Relaxed structures from a DFT study of B on W's site in WS2 (P63/mmc)

They can include metastable forms and reference structures, such as a clean host or a free molecule. Learned potentials proposed many of the starting structures, and made any amorphous part.

A periodic cell (BS36W17, charge -1), relaxed in r2SCAN+rVV10:
54
Lattice="9.5115 0 0 4.7557 8.2372 0 0 0 12.4942" pbc="T T T"
S 4.761 6.343 1.55
S 11.101 6.438 1.54
S 4.753 0.924 1.595
S 6.369 3.648 1.572
S 3.141 3.654 1.574
S 9.508 3.733 1.583
S 7.919 6.433 1.561
S 1.453 0.94 1.667
S 8.073 0.945 1.678
B 9.489 0.781 3.126
W 3.143 1.842 3.122
W 6.351 1.841 3.124
W 4.751 4.533 3.124
W 7.959 4.6 3.123
W 11.052 4.614 3.122
W 6.328 7.271 3.124
W 9.512 7.315 3.123
W 12.677 7.262 3.124
S 1.453 0.939 4.58
S 8.07 0.942 4.572
S 4.753 0.923 4.651
S 6.369 3.647 4.676
S 3.14 3.653 4.671
S 9.51 3.728 4.659
S 4.761 6.342 4.698
S 7.92 6.433 4.685
S 11.102 6.436 4.706
S 3.167 1.833 7.811
S 6.34 1.832 7.811
S 9.51 1.837 7.811
S 4.754 4.578 7.813
S 7.926 4.581 7.809
S 11.092 4.58 7.809
S 6.337 7.327 7.811
S 9.509 7.326 7.813
S 12.682 7.327 7.811
W 1.587 0.925 9.371
W 4.759 0.925 9.37
W 7.932 0.925 9.371
W 3.172 3.669 9.371
W 6.347 3.669 9.371
W 9.515 3.672 9.371
W 4.76 6.415 9.372
W 7.928 6.415 9.371
W 11.102 6.415 9.37
S 3.167 1.834 10.932
S 6.341 1.833 10.931
S 9.51 1.836 10.931
S 4.753 4.577 10.929
S 7.925 4.58 10.932
S 11.093 4.58 10.932
S 6.338 7.328 10.932
S 9.51 7.326 10.929
S 12.681 7.327 10.932

A periodic cell (BS36W17, charge -1, atomic moments summing to 1.6 μB), relaxed in r2SCAN+rVV10:
54
Lattice="9.5115 0 0 4.7557 8.2372 0 0 0 12.4942" pbc="T T T"
S 1.634 0.879 1.53
S 4.808 0.909 1.493
S 3.142 3.653 1.487
S 6.341 3.664 1.506
S 4.756 6.428 1.501
S 7.956 6.401 1.485
S 11.101 6.439 1.499
S 9.502 3.654 1.574
S 8.039 0.988 1.658
W 3.201 1.796 3.018
W 11.071 4.604 3.027
W 6.371 7.276 3.041
W 6.318 1.861 3.079
W 4.735 4.577 3.051
W 7.876 4.594 3.066
W 9.515 7.321 3.071
W 12.676 7.315 3.062
B 9.497 1.827 4.395
S 1.565 0.917 4.623
S 4.752 0.916 4.637
S 3.144 3.648 4.569
S 6.304 3.691 4.628
S 4.762 6.407 4.601
S 7.933 6.41 4.646
S 11.1 6.409 4.628
S 7.933 0.931 4.695
S 9.489 3.645 4.655
S 3.168 1.83 7.808
S 6.341 1.83 7.807
S 9.512 1.831 7.814
S 4.752 4.575 7.808
S 7.926 4.574 7.808
S 11.096 4.574 7.808
S 6.339 7.321 7.809
S 9.511 7.322 7.806
S 12.682 7.322 7.807
W 1.591 0.919 9.369
W 4.761 0.921 9.366
W 7.931 0.919 9.368
W 3.173 3.664 9.368
W 6.346 3.665 9.367
W 9.517 3.667 9.37
W 4.76 6.412 9.368
W 7.931 6.411 9.366
W 11.103 6.411 9.366
S 3.169 1.827 10.93
S 6.342 1.828 10.927
S 9.511 1.829 10.929
S 4.754 4.575 10.926
S 7.926 4.575 10.927
S 11.095 4.576 10.93
S 6.34 7.322 10.929
S 9.513 7.322 10.924
S 12.68 7.323 10.929

A periodic cell (BS36W17, charge +1), relaxed in r2SCAN+rVV10:
54
Lattice="9.5115 0 0 4.7557 8.2372 0 0 0 12.4942" pbc="T T T"
S 1.641 0.833 1.464
S 4.862 0.932 1.533
S 6.345 3.62 1.502
S 3.152 3.653 1.453
S 9.474 3.776 1.456
S 4.721 6.432 1.5
S 7.959 6.426 1.454
S 11.155 6.499 1.52
S 8.522 1.257 2.225
W 3.153 1.794 2.978
W 4.731 4.562 3.036
W 7.889 4.606 3.011
W 11.054 4.586 2.974
W 6.349 7.268 3.004
W 9.525 7.331 3.06
W 6.333 1.87 3.168
W 12.702 7.294 3.152
B 9.273 1.677 3.97
S 1.451 0.895 4.515
S 9.436 3.547 4.509
S 3.101 3.628 4.528
S 4.684 0.918 4.629
S 6.308 3.707 4.634
S 11.06 6.35 4.632
S 4.769 6.359 4.629
S 7.927 6.408 4.6
S 7.831 0.855 4.894
S 3.176 1.833 7.819
S 6.34 1.836 7.821
S 9.516 1.835 7.815
S 4.758 4.576 7.822
S 7.93 4.579 7.818
S 11.1 4.574 7.817
S 6.345 7.32 7.819
S 9.512 7.323 7.82
S 12.69 7.318 7.819
W 1.595 0.922 9.374
W 4.764 0.924 9.377
W 7.937 0.924 9.368
W 3.179 3.668 9.379
W 6.352 3.67 9.378
W 9.52 3.67 9.375
W 4.767 6.415 9.38
W 7.935 6.414 9.379
W 11.106 6.412 9.374
S 3.17 1.829 10.933
S 6.348 1.832 10.929
S 9.512 1.832 10.927
S 4.757 4.579 10.932
S 7.931 4.578 10.933
S 11.097 4.58 10.931
S 6.345 7.33 10.933
S 9.516 7.324 10.928
S 12.682 7.327 10.926

A periodic cell (BS36W17, atomic moments summing to 0.9 μB), relaxed in r2SCAN+rVV10:
54
Lattice="9.5115 0 0 4.7557 8.2372 0 0 0 12.4942" pbc="T T T"
S 1.645 0.83 1.472
S 4.869 0.929 1.53
S 3.137 3.647 1.456
S 6.338 3.63 1.506
S 9.467 3.769 1.467
S 4.723 6.42 1.506
S 7.949 6.424 1.463
S 11.16 6.503 1.527
S 8.537 1.27 2.22
W 3.157 1.777 2.979
W 4.716 4.552 3.041
W 7.871 4.611 3.027
W 11.041 4.591 2.977
W 6.34 7.254 3.027
W 9.52 7.328 3.058
W 6.35 1.872 3.157
W 12.718 7.307 3.155
B 9.285 1.693 3.965
S 1.455 0.9 4.516
S 3.088 3.619 4.528
S 9.436 3.557 4.514
S 4.7 0.917 4.625
S 6.299 3.707 4.636
S 4.77 6.348 4.635
S 7.927 6.411 4.613
S 11.067 6.359 4.626
S 7.848 0.867 4.89
S 3.174 1.833 7.814
S 6.339 1.837 7.813
S 9.518 1.835 7.811
S 4.756 4.577 7.816
S 7.93 4.579 7.814
S 11.1 4.576 7.813
S 6.345 7.322 7.815
S 9.513 7.324 7.814
S 12.688 7.318 7.814
W 1.594 0.922 9.372
W 4.764 0.923 9.372
W 7.936 0.923 9.363
W 3.178 3.667 9.376
W 6.351 3.669 9.374
W 9.52 3.668 9.372
W 4.766 6.414 9.375
W 7.936 6.413 9.375
W 11.106 6.413 9.371
S 3.172 1.829 10.933
S 6.348 1.831 10.927
S 9.511 1.831 10.927
S 4.758 4.577 10.931
S 7.931 4.577 10.931
S 11.096 4.579 10.932
S 6.345 7.327 10.932
S 9.517 7.325 10.929
S 12.684 7.328 10.926

A periodic cell (BS36W17, atomic moments summing to 2.5 μB), relaxed in r2SCAN+rVV10:
54
Lattice="9.5115 0 0 4.7557 8.2372 0 0 0 12.4942" pbc="T T T"
S 1.674 0.843 1.456
S 4.86 0.919 1.519
S 3.147 3.65 1.482
S 6.346 3.621 1.532
S 9.492 3.786 1.453
S 4.719 6.429 1.532
S 7.976 6.44 1.467
S 11.15 6.502 1.52
S 8.434 1.21 2.138
W 3.191 1.791 3.004
W 7.893 4.63 3.013
W 11.071 4.612 3.003
W 6.366 7.264 3.013
W 4.731 4.56 3.063
W 9.528 7.334 3.078
W 6.307 1.838 3.186
W 12.67 7.29 3.183
B 9.231 1.67 3.896
S 1.427 0.933 4.476
S 9.448 3.521 4.481
S 3.108 3.628 4.563
S 6.331 3.709 4.637
S 4.788 6.371 4.637
S 7.926 6.412 4.621
S 4.688 0.906 4.675
S 11.053 6.354 4.672
S 7.831 0.859 4.887
S 3.173 1.833 7.812
S 6.341 1.836 7.811
S 9.519 1.835 7.81
S 4.758 4.578 7.812
S 7.932 4.579 7.811
S 11.1 4.575 7.811
S 6.346 7.325 7.812
S 9.514 7.324 7.811
S 12.688 7.319 7.811
W 1.595 0.923 9.372
W 4.765 0.923 9.37
W 7.938 0.924 9.362
W 3.18 3.668 9.371
W 6.352 3.67 9.369
W 9.521 3.669 9.371
W 4.768 6.414 9.371
W 7.936 6.414 9.371
W 11.107 6.413 9.368
S 3.174 1.831 10.93
S 6.348 1.831 10.923
S 9.512 1.831 10.927
S 4.762 4.579 10.927
S 7.93 4.578 10.928
S 11.099 4.579 10.929
S 6.345 7.325 10.929
S 9.517 7.325 10.925
S 12.685 7.328 10.923

A periodic cell (BS36W17, charge -3), relaxed in r2SCAN+rVV10:
54
Lattice="9.5115 0 0 4.7557 8.2372 0 0 0 12.4942" pbc="T T T"
S 1.666 0.849 1.442
S 9.493 3.772 1.44
S 4.845 0.923 1.508
S 6.332 3.628 1.527
S 3.148 3.65 1.492
S 4.718 6.415 1.53
S 7.967 6.436 1.49
S 11.141 6.491 1.514
S 8.424 1.203 2.123
W 3.196 1.801 3.014
W 7.888 4.612 3.02
W 11.079 4.61 3.011
W 6.348 7.264 3.023
W 4.729 4.561 3.063
W 9.521 7.333 3.08
W 6.307 1.848 3.174
W 12.679 7.285 3.176
B 9.238 1.672 3.846
S 1.421 0.946 4.442
S 9.461 3.502 4.442
S 3.123 3.638 4.584
S 6.329 3.718 4.635
S 4.794 6.367 4.64
S 7.922 6.406 4.614
S 4.701 0.914 4.682
S 11.064 6.363 4.674
S 7.856 0.875 4.862
S 3.172 1.832 7.809
S 6.342 1.835 7.809
S 9.52 1.836 7.811
S 4.757 4.576 7.807
S 7.935 4.581 7.814
S 11.097 4.574 7.812
S 6.346 7.327 7.811
S 9.514 7.326 7.811
S 12.688 7.321 7.806
W 1.595 0.923 9.379
W 4.762 0.925 9.372
W 7.938 0.921 9.366
W 3.179 3.665 9.373
W 6.35 3.67 9.371
W 9.521 3.668 9.382
W 4.766 6.41 9.371
W 7.933 6.418 9.377
W 11.107 6.411 9.37
S 3.176 1.83 10.946
S 6.348 1.831 10.932
S 9.512 1.83 10.94
S 4.762 4.577 10.941
S 7.929 4.58 10.94
S 11.099 4.581 10.942
S 6.342 7.326 10.944
S 9.519 7.327 10.938
S 12.688 7.325 10.931

A periodic cell (BS36W17, charge -2, atomic moments summing to 0.8 μB), relaxed in r2SCAN+rVV10:
54
Lattice="9.5115 0 0 4.7557 8.2372 0 0 0 12.4942" pbc="T T T"
S 1.666 0.836 1.462
S 4.866 0.924 1.52
S 3.131 3.643 1.48
S 6.327 3.632 1.522
S 9.48 3.78 1.458
S 4.72 6.409 1.521
S 7.952 6.426 1.488
S 11.153 6.504 1.523
S 8.482 1.238 2.162
W 3.183 1.777 3.002
W 7.867 4.607 3.034
W 11.052 4.612 3.001
W 6.334 7.253 3.035
W 4.714 4.552 3.058
W 9.523 7.332 3.072
W 6.337 1.866 3.168
W 12.71 7.3 3.167
B 9.271 1.69 3.895
S 1.439 0.923 4.479
S 9.446 3.529 4.482
S 3.095 3.622 4.557
S 6.306 3.715 4.643
S 4.781 6.35 4.644
S 7.923 6.409 4.615
S 4.71 0.914 4.659
S 11.069 6.37 4.655
S 7.87 0.879 4.875
S 3.172 1.832 7.808
S 6.341 1.835 7.807
S 9.519 1.836 7.808
S 4.756 4.576 7.808
S 7.932 4.579 7.809
S 11.098 4.575 7.809
S 6.346 7.325 7.809
S 9.514 7.324 7.808
S 12.687 7.32 7.806
W 1.594 0.922 9.372
W 4.763 0.923 9.368
W 7.937 0.922 9.361
W 3.178 3.665 9.371
W 6.35 3.669 9.369
W 9.52 3.669 9.374
W 4.766 6.413 9.368
W 7.935 6.414 9.372
W 11.106 6.413 9.368
S 3.174 1.829 10.936
S 6.348 1.831 10.926
S 9.512 1.83 10.932
S 4.759 4.578 10.931
S 7.929 4.578 10.933
S 11.099 4.58 10.934
S 6.344 7.325 10.934
S 9.518 7.325 10.931
S 12.686 7.327 10.926

A periodic cell (BS36W17, charge -1, atomic moments summing to 1.7 μB), relaxed in r2SCAN+rVV10:
54
Lattice="9.5115 0 0 4.7557 8.2372 0 0 0 12.4942" pbc="T T T"
S 1.671 0.89 1.443
S 9.494 3.814 1.446
S 4.864 0.971 1.513
S 3.164 3.705 1.461
S 6.353 3.674 1.506
S 4.73 6.475 1.507
S 7.975 6.478 1.461
S 11.158 6.539 1.512
S 8.482 1.281 2.159
W 3.185 1.85 2.986
W 4.742 4.61 3.042
W 11.08 4.64 2.987
W 7.9 4.66 3.01
W 6.364 7.318 3.007
W 9.531 7.376 3.06
W 6.333 1.903 3.16
W 12.699 7.34 3.159
B 9.264 1.729 3.899
S 1.445 0.975 4.466
S 9.456 3.576 4.477
S 3.127 3.68 4.547
S 4.703 0.961 4.639
S 6.331 3.759 4.624
S 4.796 6.415 4.623
S 11.069 6.401 4.639
S 7.934 6.458 4.602
S 7.855 0.915 4.869
S 3.173 1.83 7.78
S 6.341 1.834 7.78
S 9.519 1.833 7.779
S 4.758 4.575 7.78
S 7.932 4.577 7.78
S 11.1 4.573 7.779
S 6.347 7.323 7.78
S 9.514 7.323 7.78
S 12.688 7.317 7.778
W 1.595 0.921 9.342
W 4.764 0.921 9.339
W 7.938 0.921 9.331
W 3.179 3.665 9.34
W 6.351 3.668 9.339
W 9.521 3.666 9.342
W 4.768 6.411 9.339
W 7.936 6.412 9.341
W 11.107 6.41 9.337
S 3.174 1.829 10.903
S 6.349 1.829 10.895
S 9.512 1.829 10.899
S 4.76 4.576 10.899
S 7.931 4.575 10.9
S 11.1 4.577 10.9
S 6.345 7.323 10.901
S 9.518 7.322 10.897
S 12.686 7.325 10.893

A periodic cell (BS36W17, charge -1), relaxed in r2SCAN+rVV10:
54
Lattice="9.5115 0 0 4.7557 8.2372 0 0 0 12.4942" pbc="T T T"
S 3.127 3.683 1.443
S 1.655 0.874 1.467
S 4.893 0.979 1.51
S 6.337 3.688 1.49
S 9.472 3.815 1.463
S 4.735 6.452 1.489
S 7.946 6.465 1.462
S 11.178 6.561 1.509
S 8.574 1.334 2.206
W 3.175 1.805 2.966
W 4.709 4.59 3.026
W 7.862 4.652 3.027
W 11.036 4.654 2.965
W 6.333 7.288 3.027
W 9.533 7.379 3.039
W 6.38 1.933 3.134
W 12.753 7.366 3.132
B 9.325 1.761 3.945
S 1.474 0.945 4.502
S 9.448 3.611 4.504
S 3.079 3.655 4.509
S 4.733 0.966 4.608
S 6.293 3.758 4.623
S 4.775 6.379 4.624
S 11.09 6.426 4.606
S 7.938 6.46 4.599
S 7.89 0.931 4.865
S 3.173 1.83 7.783
S 6.34 1.834 7.781
S 9.519 1.833 7.78
S 4.755 4.573 7.784
S 7.93 4.577 7.782
S 11.1 4.573 7.782
S 6.346 7.32 7.783
S 9.514 7.322 7.782
S 12.687 7.316 7.78
W 1.595 0.919 9.342
W 4.764 0.921 9.342
W 7.936 0.92 9.332
W 3.177 3.664 9.345
W 6.35 3.667 9.343
W 9.52 3.666 9.343
W 4.766 6.411 9.342
W 7.936 6.411 9.344
W 11.106 6.411 9.34
S 3.173 1.826 10.906
S 6.348 1.828 10.898
S 9.511 1.827 10.899
S 4.758 4.576 10.902
S 7.931 4.575 10.902
S 11.097 4.577 10.903
S 6.344 7.323 10.903
S 9.518 7.323 10.901
S 12.685 7.325 10.896

A periodic cell (BS76W37, charge +1), relaxed in r2SCAN+rVV10:
114
Lattice="-11.0967 -8.2372 0 -12.6819 5.4914 0 -6.341 0 -12.4942" pbc="T T T"
S -15.786 -7.398 -11.041
S -23.769 -4.603 -10.984
S -20.604 -4.634 -10.957
S -14.285 -4.582 -11.044
S -17.472 -4.463 -11.04
S -25.329 -1.861 -11.017
S -22.2 -1.837 -10.99
S -19.057 -1.77 -11.02
S -15.851 -1.782 -11.012
S -12.662 -1.816 -10.965
S -23.784 0.916 -10.989
S -20.634 0.932 -10.981
S -17.452 0.933 -10.996
S -14.251 0.903 -10.977
S -15.823 3.607 -11.016
S -19.074 3.699 -10.957
S -9.494 -1.783 -10.935
S -11.044 0.904 -10.937
S -18.421 -6.966 -10.225
W -14.279 -6.447 -9.522
W -19.04 -3.601 -9.477
W -15.892 -3.645 -9.519
W -17.4 4.544 -9.475
W -25.365 -3.684 -9.441
W -22.197 -3.669 -9.427
W -12.708 -3.68 -9.444
W -23.789 -0.923 -9.433
W -20.63 -0.904 -9.428
W -17.456 -0.9 -9.443
W -14.271 -0.92 -9.419
W -11.083 -0.909 -9.372
W -22.214 1.831 -9.407
W -19.035 1.833 -9.427
W -15.856 1.813 -9.428
W -12.678 1.82 -9.402
W -7.967 -0.937 -9.318
W -9.553 1.808 -9.317
B -17.682 -6.546 -8.492
S -15.983 -7.323 -7.959
S -17.508 -4.675 -7.962
S -14.336 -4.616 -7.954
S -20.61 -4.558 -7.86
S -11.135 -4.595 -7.868
S -15.885 -1.866 -7.896
S -12.706 -1.862 -7.857
S -25.413 -1.839 -7.9
S -22.211 -1.833 -7.867
S -19.032 -1.815 -7.872
S -20.621 0.914 -7.858
S -17.451 0.911 -7.866
S -14.283 0.904 -7.855
S -15.85 3.65 -7.873
S -19.01 3.653 -7.86
S -12.693 3.664 -7.859
S -9.542 -1.876 -7.788
S -11.148 0.908 -7.783
S -8.032 0.857 -7.579
S -17.439 -6.407 -4.71
S -14.27 -6.406 -4.72
S -11.094 -6.405 -4.721
S -22.19 -3.661 -4.714
S -19.022 -3.661 -4.713
S -15.853 -3.663 -4.718
S -12.684 -3.661 -4.718
S -9.511 -3.66 -4.712
S -20.606 -0.913 -4.717
S -17.436 -0.914 -4.718
S -14.268 -0.914 -4.716
S -11.097 -0.913 -4.708
S -7.926 -0.92 -4.704
S -4.756 -0.914 -4.716
S -19.022 1.834 -4.714
S -15.852 1.833 -4.717
S -12.681 1.833 -4.711
S -9.516 1.835 -4.702
S -14.265 4.576 -4.72
W -12.681 -7.32 -3.164
W -17.436 -4.575 -3.152
W -14.267 -4.577 -3.156
W -11.098 -4.576 -3.156
W -7.925 -4.575 -3.154
W -22.192 -1.828 -3.157
W -19.021 -1.828 -3.156
W -15.852 -1.831 -3.157
W -12.684 -1.831 -3.154
W -17.436 0.917 -3.156
W -14.268 0.918 -3.155
W -4.753 0.915 -3.154
W -15.851 3.664 -3.157
W -12.681 3.665 -3.154
W -20.607 -4.572 -3.147
W -9.512 -1.831 -3.148
W -6.338 -1.83 -3.149
W -11.098 0.917 -3.147
W -7.927 0.915 -3.149
S -14.261 -6.408 -1.597
S -11.099 -6.408 -1.598
S -22.194 -3.655 -1.592
S -19.019 -3.656 -1.593
S -15.849 -3.661 -1.595
S -12.682 -3.662 -1.596
S -9.514 -3.664 -1.594
S -6.339 -3.663 -1.594
S -20.607 -0.916 -1.596
S -17.436 -0.914 -1.598
S -14.27 -0.914 -1.597
S -11.1 -0.917 -1.591
S -7.925 -0.916 -1.589
S -4.751 -0.914 -1.593
S -15.852 1.835 -1.596
S -12.686 1.836 -1.593
S -9.511 1.832 -1.589
S -6.338 1.831 -1.592
S -14.267 4.584 -1.598

A periodic cell (BS76W37, charge -1), relaxed in r2SCAN+rVV10:
114
Lattice="-11.0967 -8.2372 0 -12.6819 5.4914 0 -6.341 0 -12.4942" pbc="T T T"
S -15.787 -7.375 -11.013
S -23.766 -4.56 -10.974
S -20.612 -4.559 -10.965
S -14.303 -4.55 -11.037
S -17.49 -4.426 -11.007
S -25.322 -1.822 -11.014
S -22.198 -1.785 -10.978
S -12.659 -1.775 -10.97
S -19.057 -1.739 -11
S -15.853 -1.733 -11.008
S -14.238 0.949 -10.975
S -23.781 0.973 -10.987
S -20.632 0.979 -10.97
S -17.442 0.972 -10.977
S -19.049 3.715 -10.966
S -15.828 3.655 -11.001
S -9.452 -1.721 -10.921
S -11.004 0.975 -10.919
S -18.387 -6.91 -10.238
W -14.276 -6.431 -9.522
W -15.914 -3.59 -9.517
W -25.36 -3.638 -9.431
W -22.199 -3.62 -9.413
W -19.096 -3.558 -9.436
W -12.711 -3.632 -9.448
W -23.791 -0.867 -9.43
W -17.449 -0.863 -9.43
W -14.262 -0.877 -9.419
W -11.074 -0.863 -9.385
W -20.621 -0.849 -9.414
W -22.209 1.889 -9.402
W -19.032 1.873 -9.409
W -15.832 1.859 -9.416
W -12.663 1.86 -9.399
W -17.425 4.526 -9.435
W -7.861 -0.882 -9.311
W -9.486 1.934 -9.31
B -17.628 -6.476 -8.508
S -15.963 -7.289 -7.958
S -17.502 -4.622 -7.958
S -14.353 -4.584 -7.965
S -11.135 -4.534 -7.869
S -25.403 -1.793 -7.892
S -22.218 -1.776 -7.864
S -15.873 -1.817 -7.887
S -12.693 -1.816 -7.864
S -17.434 0.949 -7.86
S -14.259 0.942 -7.851
S -12.691 3.702 -7.854
S -20.634 -4.475 -7.818
S -19.033 -1.757 -7.848
S -9.513 -1.8 -7.812
S -20.628 0.963 -7.847
S -11.103 0.96 -7.808
S -18.984 3.657 -7.817
S -15.831 3.683 -7.85
S -7.971 0.932 -7.591
S -17.435 -6.407 -4.694
S -14.268 -6.408 -4.703
S -11.094 -6.406 -4.703
S -22.192 -3.661 -4.699
S -19.022 -3.662 -4.699
S -15.853 -3.664 -4.703
S -12.683 -3.663 -4.703
S -9.511 -3.66 -4.699
S -20.608 -0.915 -4.701
S -17.437 -0.916 -4.704
S -14.266 -0.916 -4.704
S -11.095 -0.915 -4.699
S -7.924 -0.919 -4.693
S -4.754 -0.914 -4.7
S -19.022 1.83 -4.7
S -15.851 1.832 -4.703
S -12.68 1.831 -4.699
S -9.514 1.833 -4.691
S -14.265 4.576 -4.702
W -12.68 -7.321 -3.144
W -20.608 -4.574 -3.134
W -17.436 -4.576 -3.136
W -14.267 -4.577 -3.14
W -11.098 -4.577 -3.139
W -7.926 -4.577 -3.138
W -22.193 -1.831 -3.138
W -19.022 -1.83 -3.141
W -15.852 -1.832 -3.142
W -12.682 -1.832 -3.14
W -9.511 -1.831 -3.136
W -6.337 -1.831 -3.136
W -17.436 0.915 -3.141
W -14.267 0.916 -3.141
W -11.097 0.915 -3.135
W -7.925 0.915 -3.136
W -4.752 0.914 -3.136
W -15.85 3.662 -3.139
W -12.681 3.662 -3.137
S -14.261 -6.408 -1.576
S -11.097 -6.407 -1.577
S -22.193 -3.659 -1.574
S -19.021 -3.659 -1.575
S -15.85 -3.661 -1.577
S -12.682 -3.661 -1.578
S -9.513 -3.662 -1.576
S -6.339 -3.663 -1.579
S -20.607 -0.918 -1.577
S -17.435 -0.915 -1.581
S -14.268 -0.915 -1.581
S -11.098 -0.917 -1.576
S -7.924 -0.916 -1.575
S -4.751 -0.915 -1.575
S -15.851 1.832 -1.579
S -12.683 1.831 -1.576
S -9.511 1.83 -1.574
S -6.337 1.83 -1.574
S -14.265 4.581 -1.577

A periodic cell (BS76W37, atomic moments summing to 0.9 μB), relaxed in r2SCAN+rVV10:
114
Lattice="-11.0967 -8.2372 0 -12.6819 5.4914 0 -6.341 0 -12.4942" pbc="T T T"
S -14.313 -4.599 -11.056
S -15.805 -7.424 -11.041
S -23.784 -4.615 -10.988
S -20.627 -4.627 -10.97
S -17.504 -4.474 -11.038
S -25.344 -1.875 -11.026
S -22.217 -1.843 -10.993
S -19.077 -1.784 -11.02
S -15.871 -1.791 -11.022
S -12.682 -1.83 -10.98
S -23.8 0.911 -10.998
S -20.652 0.924 -10.983
S -17.465 0.919 -10.997
S -14.262 0.893 -10.986
S -15.84 3.596 -11.019
S -19.078 3.671 -10.972
S -9.493 -1.787 -10.939
S -11.044 0.906 -10.938
S -18.425 -6.973 -10.244
W -14.299 -6.47 -9.536
W -15.922 -3.652 -9.532
W -12.73 -3.69 -9.459
W -19.086 -3.609 -9.469
W -17.428 4.502 -9.469
W -25.38 -3.694 -9.446
W -22.217 -3.676 -9.429
W -23.81 -0.928 -9.441
W -20.644 -0.909 -9.43
W -17.471 -0.915 -9.448
W -14.287 -0.933 -9.431
W -11.102 -0.922 -9.391
W -22.231 1.827 -9.415
W -19.051 1.82 -9.428
W -15.862 1.802 -9.432
W -12.69 1.806 -9.411
W -7.933 -0.943 -9.325
W -9.539 1.836 -9.323
B -17.678 -6.544 -8.512
S -15.992 -7.339 -7.973
S -17.525 -4.681 -7.972
S -14.366 -4.633 -7.973
S -11.157 -4.597 -7.879
S -20.638 -4.546 -7.851
S -15.899 -1.878 -7.904
S -12.721 -1.875 -7.873
S -25.43 -1.847 -7.908
S -22.234 -1.837 -7.875
S -19.05 -1.818 -7.872
S -20.642 0.909 -7.862
S -17.46 0.896 -7.874
S -14.29 0.887 -7.863
S -19.01 3.624 -7.851
S -15.858 3.632 -7.874
S -12.708 3.65 -7.866
S -9.549 -1.87 -7.813
S -11.146 0.898 -7.808
S -8.024 0.86 -7.597
S -17.437 -6.407 -4.716
S -14.269 -6.406 -4.725
S -11.093 -6.405 -4.726
S -22.19 -3.661 -4.719
S -19.021 -3.662 -4.72
S -15.853 -3.663 -4.723
S -12.684 -3.661 -4.723
S -9.51 -3.66 -4.718
S -20.606 -0.914 -4.721
S -17.435 -0.914 -4.723
S -14.266 -0.914 -4.722
S -11.095 -0.914 -4.716
S -7.924 -0.92 -4.71
S -4.755 -0.914 -4.72
S -19.022 1.833 -4.719
S -15.851 1.833 -4.722
S -12.68 1.832 -4.717
S -9.514 1.834 -4.71
S -14.265 4.576 -4.724
W -12.679 -7.319 -3.167
W -20.607 -4.573 -3.154
W -17.435 -4.575 -3.158
W -14.266 -4.577 -3.161
W -11.097 -4.576 -3.161
W -7.925 -4.576 -3.159
W -22.192 -1.829 -3.161
W -19.02 -1.829 -3.162
W -15.851 -1.83 -3.162
W -12.682 -1.83 -3.16
W -9.51 -1.831 -3.154
W -6.336 -1.83 -3.154
W -17.435 0.917 -3.161
W -14.267 0.917 -3.16
W -11.097 0.917 -3.153
W -7.925 0.916 -3.155
W -4.752 0.916 -3.158
W -15.85 3.664 -3.16
W -12.68 3.665 -3.159
S -14.26 -6.408 -1.6
S -11.098 -6.407 -1.602
S -22.193 -3.657 -1.597
S -19.02 -3.658 -1.598
S -15.849 -3.66 -1.6
S -12.682 -3.661 -1.6
S -9.513 -3.663 -1.598
S -6.339 -3.663 -1.598
S -20.607 -0.917 -1.6
S -17.435 -0.914 -1.602
S -14.268 -0.914 -1.602
S -11.098 -0.917 -1.596
S -7.924 -0.916 -1.595
S -4.75 -0.913 -1.596
S -15.851 1.834 -1.6
S -12.684 1.834 -1.597
S -9.511 1.831 -1.595
S -6.337 1.831 -1.597
S -14.265 4.584 -1.601
